Relaxed structures: HfTa4C5

One point defect at a time was put into HfTa4C5: C vacancy (site 1 of 3); Hf vacancy. The perfect cell has 40 atoms. Its lattice was held, and the atoms relaxed.

A neutral C vacancy (site 1 of 3) in HfTa4C5 (R-3m), 40-atom cell, relaxed in PBEsol:
{"group": "R3m", "cell": {"a": 6.323, "c": 38.697}, "sites": [["C", "3a", 0, 0, 0.0002], ["C", "3a", 0, 0, 0.2008], ["C", "3a", 0, 0, 0.3997], ["C", "3a", 0, 0, 0.6009], ["C", "9b", 0.0002, 0.5001, 0.6009], ["C", "9b", 0.001, 0.5005, 0.7982], ["C", "9b", 0.001, 0.5005, 0.3995], ["C", "9b", 0.1667, 0.3335, 0.5351], ["C", "9b", 0.1667, 0.3335, 0.3333], ["Hf", "3a", 0, 0, 0.4995], ["Hf", "9b", 0.1692, 0.3384, 0.834], ["Ta", "3a", 0, 0, 0.0995], ["Ta", "3a", 0, 0, 0.3005], ["Ta", "3a", 0, 0, 0.6999], ["Ta", "3a", 0, 0, 0.9009], ["Ta", "9b", 0.0021, 0.5011, 0.7001], ["Ta", "9b", 0.0098, 0.5049, 0.0977], ["Ta", "9b", 0.1667, 0.3334, 0.6333], ["Ta", "9b", 0.1673, 0.3346, 0.2344]]}

A neutral Hf vacancy in HfTa4C5 (R-3m), 40-atom cell, relaxed in PBEsol:
{"group": "R-3m", "cell": {"a": 6.323, "c": 38.697}, "sites": [["C", "3b", 0, 0, 0.5], ["C", "6c", 0, 0, 0.1005], ["C", "6c", 0, 0, 0.2984], ["C", "9d", 0, 0.5, 0.5], ["C", "18h", 0.0016, 0.5008, 0.8992], ["C", "18h", 0.0053, 0.5027, 0.297], ["Hf", "9e", 0, 0.5, 0], ["Ta", "6c", 0, 0, 0.2], ["Ta", "6c", 0, 0, 0.4023], ["Ta", "18h", 0.0029, 0.5015, 0.8009], ["Ta", "18h", 0.0068, 0.5034, 0.6005]]}
